Crystal record: Cd2MnNbO6 (C2)

Cd2MnNbO6 was modelled from Zn2MnNbO6 (P1) by replacing Zn by Cd.

The DFT code relaxed the cell in HSE06, with the DFT code's soft PAW datasets, plane waves to 420 eV, Gaussian smearing of 0.02 eV, and energies, forces and stresses corrected to twice the k-points along each axis by r2SCAN's change. A copy was also relaxed with r2SCAN and the machine-learned potential MACE-MPA-0.

Computing times, on virtual CPUs of a shared Intel Xeon server
Method | k-points | One run
HSE06 | 3×3×3 | 3.7 min on 1 CPU
r2SCAN | 6×7×6 | 3.2 min on 4 CPUs
r2SCANh | 3×3×3 | 4.3 min on 1 CPU
MACE-MPA-0 | n/a | under 1 s on 1 CPU
PBEsol+DMFT (w2dynamics) | 8×8×8 | not given
One run is the wall time to compute the 10-atom cell from scratch, at fixed geometry with those k-points, plus any analysis of its bands, orbitals and charges, which differs between methods. Semilocal runs correct the energies, forces and stresses of HSE06 and r2SCANh for a coarse k-mesh, and a single run's time leaves them out. DMFT's k-points and times are for primitive cells, which can have fewer atoms, and one run covers its bands and all the iterations of its loop.

The formation energy's elemental references include antiferromagnetic fcc Mn. The HSE06 k-mesh is coarse, which can put its gap about 0.05 eV off. Bulk Cd2MnNbO6 was computed with parallel spins. At its relaxed geometry under PBEsol, the lower of two antiparallel starts ends about 20 meV per magnetic atom lower, so the moment, gap and stability given are not the ground state's.

data_Cd2MnNbO6
_symmetry_space_group_name_H-M 'C2'
_symmetry_Int_Tables_number 5
_cell_length_a 9.601
_cell_length_b 5.45
_cell_length_c 5.258
_cell_angle_alpha 90
_cell_angle_beta 122.1
_cell_angle_gamma 90
loop_
_atom_site_label
_atom_site_fract_x
_atom_site_fract_y
_atom_site_fract_z
O1 0.4341 0.4571 0.1745
O2 0.2261 0.1905 0.6045
O3 0.0595 0.4689 0.8105
Mn1 0 0.7152 0
Cd1 0.2501 0.225 0.2234
Nb1 0 0.2155 0.5

Property | Method and value
Band gap (eV) | HSE06 gives 2.89, r2SCAN gives 1.07
Formation energy (eV/atom) | HSE06 gives −1.866, r2SCAN gives −2.049
Spin moment per atom (μB) | HSE06 gives 0.40, r2SCAN gives 0.40
Volume per atom (Å³) | HSE06 gives 11.65, r2SCAN gives 11.67, MACE-MPA-0 gives 12.41

Dynamical mean-field theory (PBEsol+DMFT in w2dynamics; U = 6.8 eV and J = 0.76 eV on Mn d; a static U of 8 eV on O p) describes the paramagnet at 600 K. Such results depend on U and J, and a gap is typically 0.6 eV off. The paramagnet is an insulator, whose states are 58% Mn d just below the gap and 40% just above. It has a gap of about 2.2 eV and unscreened d moments of up to 3.9 μB.

At 0 K, PBEsol in a DFT program finds no imaginary vibration at the zone centre, though MACE-MPA-0 finds it unstable, with imaginary vibration in a supercell of 80 atoms (down to 40i cm⁻¹).